Relaxed structures: BaSc2TiO6

In BaSc2TiO6, every Ti atom was replaced by Sn or Hf. Each began in the structure of BaSc2TiO6, and the atoms and the lattice relaxed within its symmetry.

BaSc2HfO6 (R32), held on the lattice of BaSc2TiO6, relaxed in PBE (VASP):
{"group": "R32", "cell": {"a": 5.669, "c": 14.689}, "sites": [["Ba", "3a", 0, 0, 0], ["Hf", "3b", 0, 0, 0.5], ["O", "9d", 0, 0.4528, 0], ["O", "9e", 0, 0.6504, 0.5], ["Sc", "6c", 0, 0, 0.2544]]}
